Relaxed structures: NaAgPtF6

In NaAgPtF6, every F atom was replaced by H, Cl or Br. Each began in the structure of NaAgPtF6, and the atoms and the lattice relaxed within its symmetry.

NaAgPtF6 (P312), relaxed in HSE06 (our DFT code) (doubtful: two programs disagree under PBEsol):
{"group": "P312", "cell": {"a": 5.893, "c": 4.736}, "sites": [["Ag", "1d", "1/3", "2/3", 0.5], ["F", "6l", 0.3897, 0.0629, 0.7265], ["Na", "1a", 0, 0, 0], ["Pt", "1f", "2/3", "1/3", 0.5]]}

NaAgPtF6 (P312), relaxed in optB88-vdW (Quantum ESPRESSO):
{"group": "P312", "cell": {"a": 5.912, "c": 4.444}, "sites": [["Ag", "1d", "1/3", "2/3", 0.5], ["F", "6l", 0.3818, 0.0547, 0.7372], ["Na", "1a", 0, 0, 0], ["Pt", "1f", "2/3", "1/3", 0.5]]}

NaAgPtF6 (P312), relaxed in r2SCAN+rVV10 (our DFT code):
{"group": "P312", "cell": {"a": 5.837, "c": 4.399}, "sites": [["Ag", "1d", "1/3", "2/3", 0.5], ["F", "6l", 0.3816, 0.0555, 0.7382], ["Na", "1a", 0, 0, 0], ["Pt", "1f", "2/3", "1/3", 0.5]]}

NaAgPtF6 (P312), relaxed in M06-SX (VASP):
{"group": "P312", "cell": {"a": 5.88, "c": 4.467}, "sites": [["Ag", "1d", "1/3", "2/3", 0.5], ["F", "6l", 0.3843, 0.0593, 0.7361], ["Na", "1a", 0, 0, 0], ["Pt", "1f", "2/3", "1/3", 0.5]]}

NaAgPtH6 (P312), relaxed in PBEsol (our DFT code):
{"group": "P312", "cell": {"a": 4.941, "c": 4.766}, "sites": [["Ag", "1d", "1/3", "2/3", 0.5], ["H", "6l", 0.4022, 0.0557, 0.705], ["Na", "1a", 0, 0, 0], ["Pt", "1f", "2/3", "1/3", 0.5]]}

NaAgPtH6 (P312), relaxed in r2SCAN (our DFT code):
{"group": "P312", "cell": {"a": 4.989, "c": 4.75}, "sites": [["Ag", "1d", "1/3", "2/3", 0.5], ["H", "6l", 0.4046, 0.0629, 0.7056], ["Na", "1a", 0, 0, 0], ["Pt", "1f", "2/3", "1/3", 0.5]]}

NaAgPtH6 (P312), relaxed in r2SCAN+rVV10 (our DFT code):
{"group": "P312", "cell": {"a": 4.967, "c": 4.652}, "sites": [["Ag", "1d", "1/3", "2/3", 0.5], ["H", "6l", 0.4046, 0.0617, 0.7109], ["Na", "1a", 0, 0, 0], ["Pt", "1f", "2/3", "1/3", 0.5]]}

NaAgPtH6 (P312), relaxed in M06-SX (VASP):
{"group": "P312", "cell": {"a": 5.032, "c": 4.727}, "sites": [["Ag", "1d", "1/3", "2/3", 0.5], ["H", "6l", 0.4073, 0.0685, 0.7096], ["Na", "1a", 0, 0, 0], ["Pt", "1f", "2/3", "1/3", 0.5]]}

NaAgPtCl6 (P312), relaxed in PBEsol (our DFT code):
{"group": "P312", "cell": {"a": 6.598, "c": 5.938}, "sites": [["Ag", "1d", "1/3", "2/3", 0.5], ["Cl", "6l", 0.3829, 0.0406, 0.7242], ["Na", "1a", 0, 0, 0], ["Pt", "1f", "2/3", "1/3", 0.5]]}

NaAgPtCl6 (P312), relaxed in r2SCAN (our DFT code):
{"group": "P312", "cell": {"a": 6.641, "c": 5.969}, "sites": [["Ag", "1d", "1/3", "2/3", 0.5], ["Cl", "6l", 0.3816, 0.0432, 0.7257], ["Na", "1a", 0, 0, 0], ["Pt", "1f", "2/3", "1/3", 0.5]]}

NaAgPtCl6 (P312), relaxed in r2SCAN+rVV10 (our DFT code):
{"group": "P312", "cell": {"a": 6.582, "c": 5.849}, "sites": [["Ag", "1d", "1/3", "2/3", 0.5], ["Cl", "6l", 0.3793, 0.0416, 0.7302], ["Na", "1a", 0, 0, 0], ["Pt", "1f", "2/3", "1/3", 0.5]]}

NaAgPtCl6 (P312), relaxed in M06-SX (VASP):
{"group": "P312", "cell": {"a": 6.639, "c": 5.941}, "sites": [["Ag", "1d", "1/3", "2/3", 0.5], ["Cl", "6l", 0.3817, 0.0462, 0.7272], ["Na", "1a", 0, 0, 0], ["Pt", "1f", "2/3", "1/3", 0.5]]}

NaAgPtBr6 (P312), unstable to distortion according to a learned potential, relaxed in PBEsol (our DFT code) (doubtful: two programs disagree under PBEsol):
{"group": "P312", "cell": {"a": 6.895, "c": 6.324}, "sites": [["Ag", "1d", "1/3", "2/3", 0.5], ["Br", "6l", 0.3801, 0.0341, 0.7258], ["Na", "1a", 0, 0, 0], ["Pt", "1f", "2/3", "1/3", 0.5]]}

NaAgPtBr6 (P312), unstable to distortion according to a learned potential, relaxed in r2SCAN (our DFT code) (doubtful: two programs disagree under PBEsol):
{"group": "P312", "cell": {"a": 6.955, "c": 6.388}, "sites": [["Ag", "1d", "1/3", "2/3", 0.5], ["Br", "6l", 0.3789, 0.0371, 0.726], ["Na", "1a", 0, 0, 0], ["Pt", "1f", "2/3", "1/3", 0.5]]}

NaAgPtBr6 (P312), unstable to distortion according to a learned potential, relaxed in optB88-vdW (Quantum ESPRESSO):
{"group": "P312", "cell": {"a": 6.965, "c": 6.276}, "sites": [["Ag", "1d", "1/3", "2/3", 0.5], ["Br", "6l", 0.3763, 0.0343, 0.7325], ["Na", "1a", 0, 0, 0], ["Pt", "1f", "2/3", "1/3", 0.5]]}

NaAgPtBr6 (P312), unstable to distortion according to a learned potential, relaxed in r2SCAN+rVV10 (our DFT code):
{"group": "P312", "cell": {"a": 6.885, "c": 6.257}, "sites": [["Ag", "1d", "1/3", "2/3", 0.5], ["Br", "6l", 0.3763, 0.0354, 0.7306], ["Na", "1a", 0, 0, 0], ["Pt", "1f", "2/3", "1/3", 0.5]]}

NaAgPtBr6 (P312), unstable to distortion according to a learned potential, relaxed in M06-SX (VASP):
{"group": "P312", "cell": {"a": 6.95, "c": 6.36}, "sites": [["Ag", "1d", "1/3", "2/3", 0.5], ["Br", "6l", 0.3789, 0.0399, 0.7269], ["Na", "1a", 0, 0, 0], ["Pt", "1f", "2/3", "1/3", 0.5]]}
